Relaxed structures: WMoS2Te2

In WMoS2Te2, one W atom in 4 was replaced by Sc or Bi. All runs used one cell of 24 atoms, in which the atoms and the lattice relaxed.

WMoS2Te2 (P3m1), relaxed in PBE+D3(BJ) (VASP):
{"group": "P3m1", "cell": {"a": 3.32, "c": 12.955}, "sites": [["Mo", "1c", "2/3", "1/3", 0.774], ["S", "1b", "1/3", "2/3", 0.888], ["S", "1c", "2/3", "1/3", 0.1112], ["Te", "1b", "1/3", "2/3", 0.6264], ["Te", "1c", "2/3", "1/3", 0.3744], ["W", "1b", "1/3", "2/3", 0.226]]}

Sc substituting for W in WMoS2Te2 (P3m1), 1 in 4, relaxed in PBE+D3(BJ) (VASP):
{"group": "P3m1", "cell": {"a": 6.695, "c": 12.955}, "sites": [["Mo", "1c", "2/3", "1/3", 0.7764], ["Mo", "3d", 0.1668, 0.3336, 0.7757], ["S", "1a", 0, 0, 0.8881], ["S", "1c", "2/3", "1/3", 0.1182], ["S", "3d", 0.0007, 0.5003, 0.8888], ["S", "3d", 0.1743, 0.3487, 0.106], ["Sc", "1a", 0, 0, 0.2114], ["Te", "1a", 0, 0, 0.629], ["Te", "1c", "2/3", "1/3", 0.3696], ["Te", "3d", 0.1685, 0.3369, 0.3789], ["Te", "3d", 0.5003, 0.0006, 0.6287], ["W", "3d", 0.0091, 0.5045, 0.2243]]}

Bi substituting for W in WMoS2Te2 (P3m1), 1 in 4, relaxed in PBE+D3(BJ) (VASP):
{"group": "P3m1", "cell": {"a": 6.766, "c": 13.002}, "sites": [["Bi", "1a", 0, 0, 0.1951], ["Mo", "1c", "2/3", "1/3", 0.7761], ["Mo", "3d", 0.1668, 0.3335, 0.7764], ["S", "1a", 0, 0, 0.888], ["S", "1c", "2/3", "1/3", 0.1214], ["S", "3d", 0.1919, 0.3837, 0.1009], ["S", "3d", 0.5004, 0.0007, 0.8875], ["Te", "1a", 0, 0, 0.6313], ["Te", "1c", "2/3", "1/3", 0.3718], ["Te", "3d", 0.1729, 0.3457, 0.3826], ["Te", "3d", 0.5001, 0.0002, 0.6306], ["W", "3d", 0.0061, 0.503, 0.2273]]}
